Relaxed structures: WMo3Se3Te5

Biaxial strain was applied to WMo3Se3Te5 in the (001) plane. Positive strain is tensile. Indices refer to the conventional cell of the ordered crystal (Pm). The atoms and the rest of the lattice relaxed, so that the only stress is the imposed one.

WMo3Se3Te5 (Pm), -3% biaxial strain in the (001) plane, relaxed in r2SCAN+D3(BJ) (VASP):
{"group": "Pm", "cell": {"a": 5.907, "b": 3.313, "c": 14.155, "beta": 90.0}, "sites": [["Mo", "1a", 0.8169, 0, 0.0012], ["Mo", "1b", 0.1919, 0.5, 0.0141], ["Mo", "1b", 0.688, 0.5, 0.4905], ["Se", "1a", 0.9186, 0, 0.593], ["Se", "1b", 0.0737, 0.5, 0.3994], ["Se", "1b", 0.5808, 0.5, 0.1008], ["Te", "1a", 0.0831, 0, 0.1574], ["Te", "1a", 0.4299, 0, 0.8939], ["Te", "1a", 0.5753, 0, 0.3468], ["Te", "1b", 0.4145, 0.5, 0.6439], ["Te", "1b", 0.9252, 0.5, 0.8584], ["W", "1a", 0.302, 0, 0.5006]]}

WMo3Se3Te5 (Pm), -3% biaxial strain in the (001) plane, relaxed in PBE+D3(BJ) (VASP):
{"group": "Pm", "cell": {"a": 5.901, "b": 3.291, "c": 13.658, "beta": 90.28}, "sites": [["Mo", "1a", 0.8178, 0, 0.9985], ["Mo", "1b", 0.1936, 0.5, 0.9848], ["Mo", "1b", 0.6879, 0.5, 0.5107], ["Se", "1a", 0.9171, 0, 0.4029], ["Se", "1b", 0.0725, 0.5, 0.605], ["Se", "1b", 0.58, 0.5, 0.8952], ["Te", "1a", 0.0798, 0, 0.8355], ["Te", "1a", 0.4326, 0, 0.1096], ["Te", "1a", 0.5736, 0, 0.6605], ["Te", "1b", 0.4149, 0.5, 0.3501], ["Te", "1b", 0.9298, 0.5, 0.1478], ["W", "1a", 0.3004, 0, 0.4994]]}

WMo3Se3Te5 (Pm), -1.5% biaxial strain in the (001) plane, relaxed in r2SCAN+D3(BJ) (VASP):
{"group": "Pm", "cell": {"a": 5.998, "b": 3.364, "c": 13.965, "beta": 90.17}, "sites": [["Mo", "1a", 0.8178, 0, 0.9987], ["Mo", "1b", 0.1911, 0.5, 0.985], ["Mo", "1b", 0.6875, 0.5, 0.5103], ["Se", "1a", 0.9171, 0, 0.408], ["Se", "1b", 0.0753, 0.5, 0.6002], ["Se", "1b", 0.5808, 0.5, 0.9001], ["Te", "1a", 0.0816, 0, 0.8413], ["Te", "1a", 0.4309, 0, 0.1047], ["Te", "1a", 0.5753, 0, 0.6543], ["Te", "1b", 0.4133, 0.5, 0.356], ["Te", "1b", 0.9271, 0.5, 0.1418], ["W", "1a", 0.3022, 0, 0.4996]]}

WMo3Se3Te5 (Pm), -1.5% biaxial strain in the (001) plane, relaxed in PBE+D3(BJ) (VASP):
{"group": "Pm", "cell": {"a": 5.993, "b": 3.342, "c": 13.43, "beta": 90.44}, "sites": [["Mo", "1a", 0.8192, 0, 0.9984], ["Mo", "1b", 0.1929, 0.5, 0.9839], ["Mo", "1b", 0.6872, 0.5, 0.5115], ["Se", "1a", 0.9157, 0, 0.4039], ["Se", "1b", 0.0732, 0.5, 0.6045], ["Se", "1b", 0.5798, 0.5, 0.8964], ["Te", "1a", 0.0785, 0, 0.8337], ["Te", "1a", 0.434, 0, 0.1079], ["Te", "1a", 0.5732, 0, 0.6621], ["Te", "1b", 0.414, 0.5, 0.3496], ["Te", "1b", 0.9319, 0.5, 0.1485], ["W", "1a", 0.3004, 0, 0.4996]]}

WMo3Se3Te5 (Pm), +1.5% biaxial strain in the (001) plane, relaxed in r2SCAN+D3(BJ) (VASP):
{"group": "Pm", "cell": {"a": 6.18, "b": 3.467, "c": 13.533, "beta": 90.65}, "sites": [["Mo", "1a", 0.8196, 0, 0.9977], ["Mo", "1b", 0.1917, 0.5, 0.9842], ["Mo", "1b", 0.6861, 0.5, 0.5115], ["Se", "1a", 0.913, 0, 0.4093], ["Se", "1b", 0.0771, 0.5, 0.5997], ["Se", "1b", 0.5815, 0.5, 0.9012], ["Te", "1a", 0.081, 0, 0.8387], ["Te", "1a", 0.4335, 0, 0.1028], ["Te", "1a", 0.5755, 0, 0.6569], ["Te", "1b", 0.4097, 0.5, 0.3551], ["Te", "1b", 0.9307, 0.5, 0.1428], ["W", "1a", 0.3007, 0, 0.5002]]}

WMo3Se3Te5 (Pm), +1.5% biaxial strain in the (001) plane, relaxed in PBE+D3(BJ) (VASP):
{"group": "Pm", "cell": {"a": 6.175, "b": 3.443, "c": 12.97, "beta": 90.83}, "sites": [["Mo", "1a", 0.821, 0, 0.9995], ["Mo", "1b", 0.1935, 0.5, 0.985], ["Mo", "1b", 0.6858, 0.5, 0.5107], ["Se", "1a", 0.9123, 0, 0.404], ["Se", "1b", 0.0736, 0.5, 0.6024], ["Se", "1b", 0.5803, 0.5, 0.8993], ["Te", "1a", 0.0789, 0, 0.8326], ["Te", "1a", 0.4369, 0, 0.1068], ["Te", "1a", 0.573, 0, 0.6632], ["Te", "1b", 0.4109, 0.5, 0.3463], ["Te", "1b", 0.9357, 0.5, 0.1521], ["W", "1a", 0.2981, 0, 0.4981]]}

WMo3Se3Te5 (Pm), +3% biaxial strain in the (001) plane, relaxed in r2SCAN+D3(BJ) (VASP):
{"group": "Pm", "cell": {"a": 6.272, "b": 3.518, "c": 13.296, "beta": 90.65}, "sites": [["Mo", "1a", 0.8196, 0, 0.9983], ["Mo", "1b", 0.1916, 0.5, 0.9848], ["Mo", "1b", 0.6864, 0.5, 0.5108], ["Se", "1a", 0.9122, 0, 0.409], ["Se", "1b", 0.0778, 0.5, 0.5988], ["Se", "1b", 0.5824, 0.5, 0.9024], ["Te", "1a", 0.0812, 0, 0.8382], ["Te", "1a", 0.4331, 0, 0.1026], ["Te", "1a", 0.575, 0, 0.6572], ["Te", "1b", 0.4096, 0.5, 0.3534], ["Te", "1b", 0.9311, 0.5, 0.1448], ["W", "1a", 0.2999, 0, 0.4996]]}

WMo3Se3Te5 (Pm), +3% biaxial strain in the (001) plane, relaxed in PBE+D3(BJ) (VASP):
{"group": "Pm", "cell": {"a": 6.266, "b": 3.494, "c": 12.782, "beta": 90.84}, "sites": [["Mo", "1a", 0.821, 0, 0.0008], ["Mo", "1b", 0.1939, 0.5, 0.9862], ["Mo", "1b", 0.6862, 0.5, 0.5093], ["Se", "1a", 0.9119, 0, 0.4036], ["Se", "1b", 0.0737, 0.5, 0.6011], ["Se", "1b", 0.5811, 0.5, 0.9008], ["Te", "1a", 0.0795, 0, 0.8331], ["Te", "1a", 0.4372, 0, 0.1069], ["Te", "1a", 0.5724, 0, 0.6625], ["Te", "1b", 0.4104, 0.5, 0.3447], ["Te", "1b", 0.9361, 0.5, 0.154], ["W", "1a", 0.2967, 0, 0.497]]}

WMo3Se3Te5 (Pm), +3% biaxial strain in the (001) plane, other dimensions held, relaxed in r2SCAN+D3(BJ) (VASP):
{"group": "Pm", "cell": {"a": 6.272, "b": 3.518, "c": 13.759, "beta": 90.52}, "sites": [["Mo", "1a", 0.8198, 0, 0.9968], ["Mo", "1b", 0.1922, 0.5, 0.9837], ["Mo", "1b", 0.6854, 0.5, 0.512], ["Se", "1a", 0.9121, 0, 0.413], ["Se", "1b", 0.0774, 0.5, 0.5977], ["Se", "1b", 0.5834, 0.5, 0.9031], ["Te", "1a", 0.0829, 0, 0.8417], ["Te", "1a", 0.4331, 0, 0.0994], ["Te", "1a", 0.5743, 0, 0.6539], ["Te", "1b", 0.4093, 0.5, 0.3593], ["Te", "1b", 0.9304, 0.5, 0.1383], ["W", "1a", 0.2997, 0, 0.5012]]}

WMo3Se3Te5 (Pm), +3% biaxial strain in the (001) plane, other dimensions held, relaxed in PBE+D3(BJ) (VASP):
{"group": "Pm", "cell": {"a": 6.266, "b": 3.494, "c": 13.18, "beta": 90.82}, "sites": [["Mo", "1a", 0.8201, 0, 0.9985], ["Mo", "1b", 0.1932, 0.5, 0.9845], ["Mo", "1b", 0.6864, 0.5, 0.5111], ["Se", "1a", 0.9122, 0, 0.4076], ["Se", "1b", 0.0751, 0.5, 0.6005], ["Se", "1b", 0.5808, 0.5, 0.9013], ["Te", "1a", 0.0793, 0, 0.8354], ["Te", "1a", 0.4359, 0, 0.1039], ["Te", "1a", 0.5732, 0, 0.6602], ["Te", "1b", 0.4109, 0.5, 0.3503], ["Te", "1b", 0.9349, 0.5, 0.1476], ["W", "1a", 0.2981, 0, 0.499]]}
